Relaxed structures from a DFT study of Re on Si's site in Si3N4 (P31c)

They can include metastable forms and reference structures, such as a clean host or a free molecule. Learned potentials proposed many of the starting structures, and made any amorphous part.

A periodic cell (N48ReSi35, charge -4, atomic moments summing to 0.8 μB), relaxed in r2SCAN:
84
Lattice="3.8763 -6.7139 5.6197 -7.7525 0 5.6197 -3.8763 -6.7139 -5.6197" pbc="T T T"
N -3.706 -6.761 -4.073
Si -5.445 -6.965 -3.968
N -2.652 -8.859 -2.62
N -2.635 -4.577 -2.618
N -6.438 -6.894 -2.476
N -1.759 -11.211 -1.363
N -4.981 -9.344 -1.265
N -8.819 -6.516 -1.3
N -1.04 -6.394 -1.28
N -1.15 -2.614 -1.269
Si -3.519 -8.361 -1.195
N -3.917 -6.656 -1.244
Si -5.545 -6.083 -1.219
Si -2.585 -5.553 -1.198
N -5.641 -4.349 -1.247
Si -6.123 -9.598 0.008
Si -7.931 -7.281 -0.025
Si -0.293 -7.332 0.016
Si -5.273 -3.257 -0.005
Si -2.298 -2.809 0.042
N -2.59 -8.583 0.151
N -6.31 -6.708 0.221
N -2.669 -4.535 0.211
Re -1.355 -10.289 0.562
Si 0.305 -11.684 1.522
N -8.688 -7.091 1.535
N -5.035 -4.055 1.541
N -1.67 -2.223 1.544
N -5.558 -9.01 1.554
Si -10.242 -7.878 1.615
Si -5.487 -7.261 1.642
N -1.049 -6.969 1.558
Si -3.554 -4.979 1.637
Si -2.555 -7.85 1.654
N -3.881 -6.659 1.676
N -1.502 -11.866 1.857
N -0.016 -4.456 2.446
N -7.745 -4.477 2.517
N -3.926 -11.193 2.607
Si -2.262 -10.501 2.708
Si -4.098 -12.901 2.84
Si -7.975 -6.171 2.818
Si -0.214 -6.14 2.798
Si -6.182 -3.813 2.806
Si 1.568 -3.834 2.831
Si -9.113 -3.44 2.814
Si -1.339 -3.374 2.776
Si -5.229 -10.132 2.866
N 1.385 -6.77 2.999
N -6.324 -6.676 3.033
N -2.633 -4.548 3.034
N -6.545 -2.13 3.021
N -6.53 -11.294 3.054
N -2.784 -8.773 3.082
N -1.03 -6.376 4.342
N -5.553 -4.39 4.328
N -5.088 -9.258 4.367
Si 2.243 -6.143 4.403
Si -2.558 -5.556 4.449
Si -6.408 -12.306 4.475
Si -3.619 -8.368 4.48
N -3.894 -6.652 4.503
Si -5.532 -6.124 4.471
Si -7.429 -1.691 4.459
N -0.037 -8.956 5.311
N -3.824 -2.257 5.296
N -7.719 -8.976 5.399
Si -0.22 -7.267 5.606
Si -5.183 -3.28 5.601
Si -6.187 -9.651 5.667
N 1.427 -6.848 5.738
N -6.369 -6.709 5.839
N -6.453 -2.143 5.799
N -6.174 -11.36 5.858
N -2.661 -8.794 5.854
N -2.645 -4.567 5.859
N -1.042 -6.996 7.137
N -5.032 -4.082 7.133
N -5.49 -9.024 7.154
Si -5.531 -7.299 7.239
Si -2.572 -7.809 7.267
N -3.894 -6.692 7.271
Si -3.567 -4.993 7.286
N -3.862 -6.716 10.045

A periodic cell (N48ReSi35, charge -4, atomic moments summing to 2.5 μB), relaxed in r2SCAN:
84
Lattice="3.8763 -6.7139 5.6197 -7.7525 0 5.6197 -3.8763 -6.7139 -5.6197" pbc="T T T"
Si -5.449 -6.971 -3.961
N -3.707 -6.772 -4.049
N -2.646 -8.866 -2.597
N -2.627 -4.572 -2.584
N -6.437 -6.898 -2.464
N -1.689 -11.236 -1.392
N -4.998 -9.339 -1.271
N -8.817 -6.495 -1.285
N -1.035 -6.368 -1.272
N -5.64 -4.355 -1.255
N -1.151 -2.617 -1.269
Si -3.532 -8.373 -1.173
N -3.91 -6.66 -1.223
Si -5.542 -6.089 -1.206
Si -2.582 -5.554 -1.175
Si -6.129 -9.598 0.008
Si -7.935 -7.277 -0.017
Si -0.25 -7.29 -0.002
Si -5.272 -3.261 -0.014
Si -2.3 -2.81 0.044
N -2.68 -8.621 0.21
N -6.315 -6.705 0.233
N -2.668 -4.534 0.225
Re -1.286 -10.244 0.518
N -8.697 -7.084 1.542
N -1.043 -6.97 1.539
N -5.039 -4.053 1.537
N -1.671 -2.224 1.543
Si 0.276 -11.686 1.617
N -5.569 -9.011 1.557
Si -10.245 -7.887 1.633
Si -3.559 -4.971 1.645
Si -2.565 -7.83 1.662
Si -5.491 -7.264 1.651
N -3.889 -6.646 1.692
N -1.471 -11.874 1.862
N -7.751 -4.471 2.505
N -0.008 -4.458 2.462
N -3.918 -11.203 2.575
Si -2.268 -10.512 2.68
Si -4.095 -12.902 2.844
Si -7.975 -6.166 2.82
Si -0.217 -6.144 2.793
Si -6.186 -3.812 2.801
Si 1.585 -3.84 2.837
Si -9.119 -3.432 2.809
Si -1.337 -3.376 2.778
Si -5.219 -10.142 2.857
N -6.516 -11.309 3.042
N 1.381 -6.779 2.992
N -6.324 -6.666 3.038
N -2.63 -4.55 3.037
N -6.545 -2.129 3.025
N -2.773 -8.78 3.073
N -1.03 -6.383 4.337
N -5.546 -4.384 4.32
N -5.061 -9.298 4.37
Si 2.236 -6.17 4.388
Si -2.555 -5.562 4.449
Si -6.427 -12.316 4.465
Si -3.61 -8.386 4.475
N -3.886 -6.665 4.501
Si -5.516 -6.115 4.466
Si -7.429 -1.704 4.466
N -7.684 -8.888 5.228
N -0.035 -8.957 5.309
N -3.83 -2.252 5.299
Si -6.225 -9.631 5.643
Si -0.222 -7.269 5.607
Si -5.183 -3.279 5.601
N 1.425 -6.846 5.74
N -6.304 -11.351 5.844
N -6.348 -6.664 5.85
N -6.456 -2.149 5.81
N -2.657 -8.797 5.856
N -2.646 -4.569 5.854
N -5.518 -9.023 7.141
N -1.038 -7.003 7.142
N -5.026 -4.082 7.129
Si -5.525 -7.298 7.234
Si -2.567 -7.814 7.267
N -3.889 -6.697 7.272
Si -3.564 -4.997 7.281
N -3.869 -6.735 10.05

A periodic cell (N48ReSi35, charge +3), relaxed in r2SCAN:
84
Lattice="3.8763 -6.7139 5.6197 -7.7525 0 5.6197 -3.8763 -6.7139 -5.6197" pbc="T T T"
N -3.877 -6.724 -3.954
N -2.643 -8.853 -2.611
N -6.315 -6.649 -2.596
N -2.63 -4.596 -2.589
N -1.676 -11.143 -1.309
N -5.038 -9.34 -1.294
Si -3.612 -8.405 -1.29
N -8.784 -6.395 -1.277
N -1.038 -6.397 -1.278
N -1.162 -2.612 -1.279
Si -2.563 -5.57 -1.166
N -5.546 -4.416 -1.25
N -3.869 -6.722 -1.117
Si -5.51 -6.145 -1.146
Si -0.151 -7.253 -0.1
Si -1.246 -10.097 -0.041
Si -6.177 -9.608 -0.009
Si -7.996 -7.26 -0.007
Si -5.228 -3.259 0.002
Si -2.304 -2.871 -0.013
N -2.629 -8.901 0.138
N -6.345 -6.732 0.225
N -2.669 -4.571 0.227
N -1.152 -10.812 1.538
N -5.483 -9.023 1.521
N -8.789 -6.999 1.525
N -0.993 -6.994 1.512
N -5.051 -4.056 1.541
N -1.707 -2.312 1.534
Re -2.607 -7.873 1.632
Si -10.304 -7.831 1.618
Si -1.633 -0.578 1.639
Si 0.331 -11.748 1.654
Si -5.625 -7.31 1.657
N -3.947 -6.637 1.66
Si -3.57 -4.876 1.656
N -3.885 -11.184 2.497
N -7.755 -4.459 2.495
N 0.004 -4.474 2.484
Si -4.106 -12.886 2.815
Si -2.286 -10.689 2.827
Si -5.246 -10.173 2.82
Si -8.001 -6.131 2.793
Si -6.194 -3.799 2.82
Si 1.593 -3.83 2.78
Si -9.105 -3.428 2.815
Si -1.354 -3.442 2.788
Si -0.167 -6.124 2.881
N -6.523 -11.306 3.026
N -6.362 -6.7 3.05
N 1.429 -6.718 3.028
N -2.623 -4.606 3.034
N -6.542 -2.123 3.04
N -2.645 -8.917 3.121
N -5.052 -9.339 4.344
N -1.036 -6.427 4.338
N -5.549 -4.39 4.329
Si -6.445 -12.31 4.444
N -3.877 -6.719 4.414
Si -5.503 -6.106 4.445
Si 2.259 -6.169 4.453
Si -2.554 -5.587 4.466
Si -7.438 -1.705 4.458
Si -3.626 -8.415 4.567
N -7.755 -8.945 5.307
N -0.007 -8.949 5.293
N -3.864 -2.233 5.328
Si -6.174 -9.615 5.637
Si -0.215 -7.268 5.633
Si -5.222 -3.271 5.613
N -6.594 -11.285 5.824
N -6.309 -6.725 5.832
N 1.422 -6.73 5.839
N -2.648 -4.578 5.842
N -6.501 -2.117 5.835
N -2.633 -8.827 5.863
N -5.568 -9.026 7.148
N -5.031 -4.104 7.134
N -1.021 -7.018 7.156
N -3.871 -6.713 7.25
Si -2.549 -7.825 7.289
Si -5.492 -7.297 7.261
Si -3.563 -5.015 7.255
N -3.872 -6.722 10.078

A periodic cell (N48ReSi35, charge +1, atomic moments summing to 1.8 μB), relaxed in r2SCAN:
84
Lattice="3.8763 -6.7139 5.6197 -7.7525 0 5.6197 -3.8763 -6.7139 -5.6197" pbc="T T T"
N -3.882 -6.721 -3.97
N -2.651 -8.842 -2.601
N -6.326 -6.676 -2.599
N -2.631 -4.604 -2.591
N -1.663 -11.123 -1.291
N -5.053 -9.326 -1.294
N -8.794 -6.416 -1.291
N -1.031 -6.399 -1.279
N -1.167 -2.614 -1.279
Si -3.583 -8.418 -1.217
N -3.875 -6.725 -1.155
Si -5.51 -6.162 -1.154
Si -2.567 -5.588 -1.164
N -5.552 -4.437 -1.242
Si -0.153 -7.261 -0.067
Si -1.312 -10.023 -0.015
Si -6.185 -9.606 -0.01
Si -8.007 -7.275 -0.015
Si -5.237 -3.263 -0.001
Si -2.314 -2.88 -0.013
N -2.635 -8.893 0.147
N -6.374 -6.745 0.204
N -2.68 -4.568 0.217
N -1.156 -10.814 1.539
N -5.55 -9.025 1.529
N -8.794 -7.008 1.522
N -0.87 -6.957 1.499
N -5.048 -4.025 1.548
N -1.705 -2.312 1.526
Si 0.32 -11.739 1.646
Si -10.314 -7.835 1.632
Si -5.607 -7.294 1.634
N -4.029 -6.593 1.61
Si -3.595 -4.92 1.643
Si -1.635 -0.579 1.637
Re -2.559 -7.797 1.729
N -3.888 -11.201 2.496
N -7.758 -4.463 2.497
N 0.019 -4.444 2.505
Si -4.105 -12.889 2.806
Si -2.295 -10.649 2.838
Si -5.24 -10.165 2.813
Si -7.999 -6.144 2.8
Si -0.148 -6.112 2.836
Si -6.194 -3.802 2.819
Si 1.6 -3.809 2.805
Si -9.111 -3.435 2.814
Si -1.352 -3.434 2.796
N -6.517 -11.313 3.026
N -6.368 -6.704 3.037
N 1.46 -6.683 3.025
N -2.623 -4.606 3.016
N -6.545 -2.123 3.051
N -2.641 -8.976 3.194
N -5.052 -9.348 4.349
N -1.017 -6.41 4.319
N -5.554 -4.404 4.329
Si -6.44 -12.308 4.448
N -3.852 -6.734 4.41
Si -5.487 -6.131 4.421
Si -2.546 -5.59 4.446
Si -3.602 -8.443 4.547
Si 2.266 -6.139 4.455
Si -7.445 -1.703 4.464
N -7.742 -8.955 5.298
N -0.012 -8.947 5.285
N -3.883 -2.247 5.308
Si -6.182 -9.618 5.632
Si -0.214 -7.264 5.613
Si -5.232 -3.282 5.615
N -6.552 -11.299 5.838
N -6.277 -6.745 5.808
N 1.424 -6.73 5.831
N -2.657 -4.583 5.83
N -6.511 -2.124 5.84
N -2.648 -8.841 5.887
N -1.02 -7.026 7.144
N -5.027 -4.097 7.144
N -5.571 -9.026 7.154
Si -2.548 -7.833 7.29
Si -5.488 -7.293 7.254
N -3.862 -6.714 7.255
Si -3.558 -5.014 7.254
N -3.869 -6.718 10.085

A periodic cell (N48ReSi35, charge -1), relaxed in r2SCAN:
84
Lattice="3.8763 -6.7139 5.6197 -7.7525 0 5.6197 -3.8763 -6.7139 -5.6197" pbc="T T T"
N -3.885 -6.713 -3.975
N -2.67 -8.833 -2.606
N -6.333 -6.691 -2.593
N -2.631 -4.609 -2.579
N -1.64 -11.101 -1.275
N -5.069 -9.299 -1.29
N -8.803 -6.421 -1.298
N -1.031 -6.4 -1.267
N -1.173 -2.612 -1.268
Si -3.561 -8.421 -1.164
N -3.881 -6.725 -1.172
N -5.553 -4.451 -1.229
Si -5.51 -6.169 -1.142
Si -2.573 -5.6 -1.142
Si -1.367 -9.956 0.019
Si -6.191 -9.599 -0.007
Si -8.025 -7.284 -0.017
Si -0.151 -7.269 -0.032
Si -5.247 -3.26 0.003
Si -2.325 -2.891 0.001
N -2.641 -8.87 0.143
N -6.41 -6.759 0.19
N -2.684 -4.571 0.233
N -1.155 -10.814 1.549
N -5.592 -9.026 1.538
N -8.81 -7.006 1.522
N -0.749 -6.95 1.51
N -1.703 -2.304 1.525
Si -10.328 -7.837 1.641
Si -5.602 -7.281 1.621
N -4.102 -6.567 1.598
N -5.036 -3.991 1.558
Si -1.636 -0.573 1.642
Si 0.312 -11.728 1.65
Si -3.611 -4.977 1.664
Re -2.503 -7.723 1.85
N -3.885 -11.204 2.494
N -7.762 -4.464 2.506
N 0.023 -4.416 2.534
Si -4.1 -12.883 2.805
Si -2.295 -10.606 2.846
Si -5.222 -10.146 2.817
Si -8.006 -6.154 2.816
Si -0.125 -6.1 2.815
Si -6.191 -3.8 2.814
Si 1.602 -3.792 2.83
Si -9.116 -3.437 2.822
Si -1.359 -3.418 2.814
N -6.508 -11.306 3.032
N -6.39 -6.718 3.036
N 1.495 -6.648 3.036
N -2.641 -4.563 3.036
N -6.552 -2.121 3.065
N -2.63 -9.007 3.263
N -0.996 -6.382 4.322
N -5.563 -4.411 4.33
N -5.047 -9.347 4.367
N -3.834 -6.73 4.418
Si -5.474 -6.148 4.399
Si -2.539 -5.584 4.431
Si -6.437 -12.297 4.456
Si -3.578 -8.447 4.538
Si 2.28 -6.106 4.464
Si -7.452 -1.698 4.471
N -7.737 -8.96 5.295
N -0.015 -8.941 5.282
N -3.903 -2.255 5.303
Si -6.189 -9.609 5.636
Si -0.211 -7.256 5.604
Si -5.242 -3.292 5.618
N -6.239 -6.763 5.786
N 1.429 -6.726 5.831
N -2.658 -4.582 5.831
N -6.518 -2.126 5.843
N -6.53 -11.299 5.854
N -2.659 -8.84 5.917
N -1.016 -7.026 7.145
N -5.576 -9.023 7.171
N -5.028 -4.093 7.154
Si -2.548 -7.832 7.299
Si -5.487 -7.284 7.255
N -3.853 -6.707 7.269
Si -3.552 -5.007 7.26
N -3.861 -6.711 10.099

A periodic cell (N48ReSi35, charge -1, atomic moments summing to 1.7 μB), relaxed in r2SCAN:
84
Lattice="3.8763 -6.7139 5.6197 -7.7525 0 5.6197 -3.8763 -6.7139 -5.6197" pbc="T T T"
N -3.876 -6.714 -3.967
N -2.666 -8.841 -2.605
N -6.326 -6.685 -2.592
N -2.634 -4.606 -2.577
N -1.651 -11.119 -1.285
N -5.067 -9.291 -1.283
N -8.8 -6.421 -1.293
N -1.028 -6.402 -1.278
N -1.169 -2.62 -1.266
Si -3.555 -8.43 -1.157
N -3.88 -6.724 -1.164
N -5.56 -4.429 -1.245
Si -5.508 -6.155 -1.149
Si -2.571 -5.601 -1.143
Si -0.128 -7.292 -0.086
Si -1.383 -9.976 0.009
Si -6.196 -9.622 -0.014
Si -8.018 -7.285 -0.018
Si -5.244 -3.255 0.002
Si -2.318 -2.889 0.007
N -2.665 -8.906 0.166
N -6.402 -6.743 0.191
N -2.677 -4.577 0.24
N -1.155 -10.816 1.543
N -5.611 -9.034 1.535
N -8.802 -7.01 1.52
N -0.691 -6.968 1.479
N -1.693 -2.302 1.529
Si -10.321 -7.84 1.643
Si -5.613 -7.298 1.617
N -4.103 -6.571 1.614
N -5.046 -4 1.55
Si -1.624 -0.574 1.647
Si 0.314 -11.729 1.651
Si -3.601 -4.961 1.682
Re -2.437 -7.57 1.887
N -3.889 -11.201 2.499
N -7.765 -4.462 2.495
N -0.004 -4.429 2.527
Si -4.096 -12.883 2.814
Si -2.303 -10.586 2.828
Si -5.234 -10.152 2.81
Si -8.004 -6.147 2.803
Si -0.147 -6.111 2.837
Si -6.194 -3.801 2.812
Si 1.585 -3.809 2.824
Si -9.119 -3.436 2.822
Si -1.37 -3.409 2.827
N -6.511 -11.316 3.028
N -6.386 -6.713 3.032
N 1.485 -6.659 3.035
N -2.692 -4.492 3.072
N -6.555 -2.124 3.061
N -2.638 -8.959 3.214
N -5.579 -4.41 4.332
N -5.043 -9.351 4.356
N -0.947 -6.339 4.38
Si -5.477 -6.143 4.404
Si -2.534 -5.615 4.394
Si -6.438 -12.302 4.454
Si -3.578 -8.436 4.533
N -3.859 -6.729 4.456
Si 2.276 -6.12 4.464
Si -7.451 -1.701 4.472
N -7.744 -8.983 5.266
N -0.008 -8.938 5.295
N -3.9 -2.255 5.303
Si -6.188 -9.62 5.628
Si -0.196 -7.249 5.632
Si -5.241 -3.293 5.618
N -6.242 -6.781 5.778
N 1.445 -6.732 5.843
N -2.669 -4.599 5.818
N -6.517 -2.127 5.844
N -6.523 -11.309 5.855
N -2.655 -8.836 5.909
N -5.039 -4.104 7.15
N -5.586 -9.028 7.165
N -1.011 -7.037 7.164
Si -3.555 -5.015 7.248
Si -2.548 -7.831 7.299
Si -5.492 -7.289 7.255
N -3.859 -6.714 7.279
N -3.862 -6.717 10.101

A periodic cell (N48ReSi35, charge -3), relaxed in r2SCAN:
84
Lattice="3.8763 -6.7139 5.6197 -7.7525 0 5.6197 -3.8763 -6.7139 -5.6197" pbc="T T T"
N -3.863 -6.745 -3.977
N -2.659 -8.839 -2.593
N -6.363 -6.773 -2.6
N -2.66 -4.609 -2.605
N -5.628 -4.488 -1.351
N -1.635 -11.116 -1.329
N -5.074 -9.307 -1.295
N -8.8 -6.429 -1.282
N -1.056 -6.412 -1.294
N -1.168 -2.629 -1.282
N -3.9 -6.731 -1.18
Si -5.536 -6.177 -1.177
Si -2.591 -5.607 -1.16
Si -3.557 -8.434 -1.124
Si -1.405 -9.992 -0.003
Si -6.201 -9.59 -0.009
Si -7.989 -7.275 -0.007
Si -0.27 -7.252 0.032
Si -2.291 -2.905 0.029
N -2.685 -8.919 0.196
N -6.362 -6.763 0.21
N -2.675 -4.579 0.206
N -1.188 -10.993 1.416
N -5.07 -4.046 1.421
N -5.647 -9.025 1.527
N -8.794 -7.031 1.521
N -0.967 -6.882 1.511
N -1.617 -2.317 1.521
Si 0.313 -11.763 1.607
Si -10.316 -7.86 1.637
Si -5.493 -7.288 1.646
Si -3.628 -5.044 1.615
Si -1.621 -0.587 1.636
N -3.938 -6.702 1.689
Re -2.376 -8.257 2.336
N -3.92 -11.269 2.454
N -7.787 -4.475 2.468
N 0.018 -4.426 2.508
Si -2.339 -10.565 2.681
Si -6.19 -3.809 2.705
Si -4.123 -12.927 2.803
Si -5.162 -10.112 2.795
Si -7.997 -6.166 2.806
Si -0.207 -6.113 2.796
Si 1.587 -3.8 2.803
Si -9.134 -3.444 2.801
Si -1.359 -3.433 2.812
N -6.497 -11.298 3.011
N -6.376 -6.697 3.026
N 1.432 -6.675 3.031
N -2.655 -4.569 2.999
N -6.578 -2.127 2.99
N -1.463 -8.912 3.649
N -5.109 -9.308 4.348
Si -3.641 -8.326 4.341
N -5.627 -4.363 4.289
Si -6.436 -12.289 4.424
N -0.966 -6.265 4.39
Si -5.552 -6.094 4.435
Si 2.261 -6.117 4.444
Si -2.575 -5.565 4.424
Si -7.448 -1.705 4.425
N -3.941 -6.603 4.546
N -7.789 -8.953 5.347
N -3.906 -2.24 5.269
Si -1.394 -9.866 5.36
N 0.067 -8.898 5.456
Si -6.22 -9.598 5.623
Si -0.202 -7.211 5.636
Si -5.247 -3.276 5.579
N -6.513 -11.304 5.83
N -2.731 -8.797 5.799
N -6.35 -6.727 5.813
N 1.449 -6.708 5.841
N -2.686 -4.554 5.823
N -6.52 -2.117 5.815
N -1.069 -7.022 7.141
N -5.042 -4.078 7.122
N -5.6 -9.016 7.161
Si -2.605 -7.84 7.207
Si -5.534 -7.272 7.242
N -3.902 -6.693 7.28
Si -3.558 -4.995 7.251
N -3.868 -6.715 10.074

A periodic cell (N48ReSi35, charge -2, atomic moments summing to 0.8 μB), relaxed in r2SCAN:
84
Lattice="3.8763 -6.7139 5.6197 -7.7525 0 5.6197 -3.8763 -6.7139 -5.6197" pbc="T T T"
N -3.865 -6.742 -3.977
N -2.658 -8.846 -2.597
N -6.355 -6.748 -2.602
N -2.653 -4.609 -2.602
N -1.64 -11.123 -1.335
N -5.06 -9.312 -1.289
N -8.796 -6.424 -1.283
N -1.051 -6.413 -1.29
N -5.603 -4.485 -1.341
N -1.169 -2.626 -1.282
N -3.89 -6.732 -1.175
Si -5.525 -6.182 -1.17
Si -2.583 -5.604 -1.157
Si -3.548 -8.43 -1.137
Si -1.378 -10.003 -0.028
Si -6.193 -9.584 -0.006
Si -7.989 -7.271 -0.004
Si -0.266 -7.26 0.026
Si -2.3 -2.899 0.019
N -2.65 -8.908 0.183
N -6.358 -6.76 0.215
N -2.675 -4.575 0.207
N -1.168 -10.966 1.42
N -5.067 -4.044 1.428
N -5.623 -9.022 1.536
N -8.793 -7.026 1.523
N -0.988 -6.917 1.516
N -1.641 -2.313 1.521
Si 0.329 -11.765 1.611
Si -10.314 -7.857 1.637
Si -3.62 -5.031 1.616
Si -1.623 -0.584 1.633
Si -5.504 -7.278 1.651
N -3.935 -6.696 1.681
Re -2.471 -8.258 2.248
N -3.909 -11.231 2.483
N -7.78 -4.474 2.473
N 0.009 -4.437 2.501
Si -2.296 -10.603 2.695
Si -6.188 -3.807 2.716
Si -4.117 -12.909 2.808
Si -5.216 -10.136 2.8
Si -7.997 -6.162 2.809
Si -0.217 -6.123 2.792
Si 1.579 -3.809 2.794
Si -9.128 -3.443 2.804
Si -1.36 -3.43 2.809
N -6.513 -11.307 3.016
N -6.373 -6.696 3.031
N 1.422 -6.683 3.029
N -2.658 -4.565 3.005
N -6.571 -2.125 2.999
N -1.567 -8.902 3.595
N -5.09 -9.319 4.341
N -5.613 -4.364 4.291
Si -6.439 -12.301 4.432
Si -3.655 -8.321 4.399
N -0.986 -6.289 4.377
Si -5.551 -6.09 4.438
Si 2.255 -6.127 4.439
Si -2.57 -5.547 4.435
Si -7.449 -1.707 4.432
N -3.927 -6.605 4.535
N -7.771 -8.958 5.331
N -3.897 -2.237 5.281
Si -1.399 -9.881 5.394
N 0.047 -8.901 5.405
Si -6.206 -9.605 5.626
Si -0.208 -7.214 5.629
Si -5.244 -3.272 5.581
N -6.51 -11.306 5.829
N -2.725 -8.794 5.814
N -6.35 -6.727 5.816
N 1.441 -6.707 5.839
N -2.677 -4.551 5.835
N -6.516 -2.115 5.818
N -1.06 -7.01 7.143
N -5.045 -4.082 7.119
N -5.591 -9.018 7.156
Si -2.596 -7.831 7.227
Si -5.535 -7.276 7.245
Si -3.57 -5 7.248
N -3.902 -6.696 7.278
N -3.873 -6.718 10.075

A periodic cell (N48ReSi35, atomic moments summing to 0.9 μB), relaxed in r2SCAN:
84
Lattice="3.8763 -6.7139 5.6197 -7.7525 0 5.6197 -3.8763 -6.7139 -5.6197" pbc="T T T"
N -3.888 -6.722 -3.983
N -2.651 -8.833 -2.6
N -6.334 -6.689 -2.61
N -2.634 -4.61 -2.594
N -1.665 -11.113 -1.279
N -5.059 -9.32 -1.294
N -8.801 -6.429 -1.307
N -1.025 -6.404 -1.29
N -1.17 -2.624 -1.277
Si -3.575 -8.412 -1.191
N -3.886 -6.721 -1.183
Si -5.517 -6.168 -1.162
Si -2.569 -5.603 -1.166
N -5.567 -4.449 -1.245
Si -0.132 -7.271 -0.082
Si -1.36 -9.987 0.01
Si -6.195 -9.613 -0.015
Si -8.017 -7.29 -0.03
Si -5.247 -3.277 -0.003
Si -2.322 -2.901 -0.01
N -2.648 -8.855 0.163
N -6.393 -6.763 0.182
N -2.681 -4.587 0.218
N -1.164 -10.817 1.544
N -5.598 -9.041 1.528
N -8.801 -7.013 1.508
N -0.751 -6.944 1.481
N -5.043 -4.031 1.545
N -1.708 -2.316 1.519
Si 0.309 -11.738 1.642
Si -10.321 -7.838 1.632
Si -5.6 -7.308 1.608
N -4.059 -6.623 1.59
Si -3.606 -4.983 1.644
Si -1.639 -0.583 1.629
Re -2.45 -7.732 1.81
N -3.895 -11.209 2.485
N -7.76 -4.466 2.488
N 0.024 -4.424 2.514
Si -4.106 -12.893 2.793
Si -2.308 -10.622 2.837
Si -5.237 -10.16 2.807
Si -7.998 -6.151 2.788
Si -0.112 -6.096 2.816
Si -6.192 -3.809 2.809
Si 1.606 -3.797 2.818
Si -9.116 -3.442 2.811
Si -1.36 -3.431 2.8
N -6.513 -11.318 3.024
N -6.371 -6.71 3.018
N 1.493 -6.661 3.021
N -2.633 -4.599 3.016
N -6.545 -2.129 3.055
N -2.646 -8.99 3.227
N -1.008 -6.418 4.291
N -5.561 -4.416 4.323
Si -6.437 -12.309 4.446
N -5.056 -9.353 4.353
N -3.839 -6.743 4.408
Si -5.473 -6.147 4.393
Si -2.542 -5.598 4.429
Si -3.593 -8.457 4.546
Si 2.277 -6.124 4.459
Si -7.45 -1.708 4.464
N -7.75 -8.969 5.283
N -0.017 -8.961 5.278
N -3.898 -2.262 5.289
Si -6.194 -9.623 5.627
Si -0.215 -7.276 5.595
Si -5.241 -3.295 5.611
N -6.541 -11.309 5.842
N -6.243 -6.77 5.778
N 1.421 -6.738 5.82
N -2.658 -4.595 5.82
N -6.519 -2.135 5.841
N -2.657 -8.856 5.905
N -1.02 -7.034 7.129
N -5.025 -4.099 7.146
N -5.58 -9.031 7.156
Si -5.481 -7.297 7.243
Si -2.547 -7.841 7.29
N -3.854 -6.719 7.256
Si -3.553 -5.019 7.25
N -3.864 -6.721 10.088

A periodic cell (N48ReSi35, charge +2, atomic moments summing to 0.9 μB), relaxed in r2SCAN:
84
Lattice="3.8763 -6.7139 5.6197 -7.7525 0 5.6197 -3.8763 -6.7139 -5.6197" pbc="T T T"
N -3.876 -6.717 -3.963
N -2.643 -8.844 -2.622
N -6.318 -6.661 -2.599
N -2.628 -4.598 -2.589
N -1.665 -11.133 -1.305
N -5.034 -9.33 -1.295
Si -3.59 -8.397 -1.276
N -8.782 -6.4 -1.285
N -1.031 -6.4 -1.276
N -1.161 -2.615 -1.278
Si -5.511 -6.145 -1.153
Si -2.559 -5.577 -1.166
N -5.551 -4.418 -1.249
N -3.872 -6.713 -1.136
Si -0.146 -7.263 -0.078
Si -1.281 -10.062 -0.032
Si -6.177 -9.607 -0.013
Si -7.995 -7.266 -0.014
Si -5.228 -3.262 0.006
Si -2.305 -2.879 -0.009
N -2.622 -8.875 0.113
N -6.352 -6.736 0.214
N -2.673 -4.575 0.224
N -1.153 -10.801 1.54
N -5.528 -9.031 1.526
N -8.786 -7.003 1.52
N -0.901 -6.991 1.517
N -5.045 -4.058 1.543
N -1.701 -2.312 1.532
Si -10.305 -7.829 1.614
Si -5.625 -7.314 1.65
N -3.986 -6.656 1.647
Si -1.631 -0.578 1.637
Si 0.327 -11.737 1.65
Re -2.561 -7.848 1.654
Si -3.576 -4.917 1.651
N -3.883 -11.186 2.495
N -7.755 -4.462 2.496
N 0.019 -4.457 2.493
Si -4.101 -12.882 2.808
Si -2.293 -10.648 2.833
Si -5.242 -10.167 2.817
Si -7.998 -6.139 2.798
Si -6.192 -3.803 2.817
Si 1.602 -3.818 2.787
Si -9.104 -3.43 2.813
Si -1.347 -3.442 2.791
Si -0.151 -6.117 2.856
N -6.516 -11.309 3.027
N -6.364 -6.701 3.047
N 1.45 -6.699 3.028
N -2.618 -4.612 3.023
N -6.539 -2.125 3.042
N -2.632 -8.923 3.161
N -5.041 -9.339 4.346
N -1.018 -6.416 4.33
N -5.55 -4.395 4.328
Si -6.439 -12.309 4.446
N -3.865 -6.719 4.416
Si -5.495 -6.116 4.436
Si 2.268 -6.153 4.453
Si -2.543 -5.59 4.456
Si -7.438 -1.705 4.456
Si -3.604 -8.418 4.56
N -7.747 -8.955 5.29
N -0.005 -8.95 5.296
N -3.868 -2.238 5.309
Si -6.175 -9.615 5.63
Si -0.21 -7.265 5.623
Si -5.222 -3.273 5.609
N -6.569 -11.291 5.83
N -6.289 -6.736 5.821
N 1.428 -6.73 5.834
N -2.648 -4.579 5.834
N -6.5 -2.117 5.83
N -2.634 -8.832 5.878
N -5.566 -9.026 7.149
N -5.023 -4.097 7.134
N -1.017 -7.018 7.15
Si -2.544 -7.826 7.291
Si -5.486 -7.296 7.259
N -3.863 -6.712 7.252
Si -3.556 -5.013 7.253
N -3.865 -6.721 10.081
